La5YAu4Cd2 (I4mm)

This crystal was derived from Y3Au2Zn (P4/mmm) by replacing 83.3% of the Y by La in an ordered pattern, then replacing Zn by Cd.

Method
r2SCAN: meta-GGA DFT (our DFT code), gave the structure
HSE06: hybrid DFT (our DFT code), relaxed for itself
PBEsol: plane-wave DFT (our DFT code), relaxed for itself
MACE-MPA-0: machine-learned potential, relaxed for itself

Computing times, on virtual CPUs of a shared AMD EPYC server
Method | k-points | One run
r2SCAN (our DFT code) | 6×6×6 | 2.6 min on 1 CPU
PBEsol (our DFT code) | 6×6×6 | 2 min on 1 CPU
OFR2 (VASP) | 6×6×6 | not given
r2SCAN+SOC (our DFT code) | 6×6×6 | 2.8 min on 4 CPUs
HSE06 (our DFT code) | 6×6×6 | 86 s on 16 CPUs
MACE-MPA-0 | n/a | under 1 s on 1 CPU
One run is the wall time to compute the 12-atom cell from scratch, at fixed geometry with those k-points, plus any analysis of its bands, orbitals and charges, which differs between methods.

HSE06 tends to make a metal's bands too wide and its moments too large, so a GGA is often nearer to measurement. The density of states is a broadened average over interpolated bands, and can be 20% or more from the value at the Fermi level itself.

Structure
The crystal is tetragonal (I4mm). Its primitive cell in POSCAR format:
La5YAu4Cd2
1.0
-3.7919 3.7919 0
-3.7919 -3.7919 0
3.7919 0 11.3988
Cd La Y Au
2 5 1 4
Direct
0.2457 0.7457 0.4914
0.7457 0.2457 0.4914
0.9998 0.9998 0.9997
0.5014 0.5014 0.0029
0.1607 0.1607 0.3215
0.3405 0.3405 0.6811
0.8354 0.8354 0.6708
0.659 0.659 0.3179
0.089 0.589 0.178
0.589 0.089 0.178
0.4168 0.9168 0.8337
0.9168 0.4168 0.8337

Stability
At 0 K, r2SCAN finds no imaginary vibration at the zone centre, though MACE-MPA-0 finds a vibration that is very soft or unstable.

Properties
Property | r2SCAN | HSE06 | PBEsol | MACE-MPA-0
Formation energy (eV/atom) | −0.693 | −0.665 | −0.608 | −0.640
Volume per atom (Å³) | 27.32 | 27.59 | 26.13 | 27.60
Bulk modulus (GPa) | n/a | n/a | 67 | 57
Density of states within 0.4 eV of E_F (states/eV per atom) | 0.86 | 0.70 | 0.94 | n/a
Shear modulus (GPa) | n/a | n/a | 18 | 17
Debye temperature from elasticity (K) | n/a | n/a | 157 | 152

It has no band gap in r2SCAN. It has none in HSE06 either.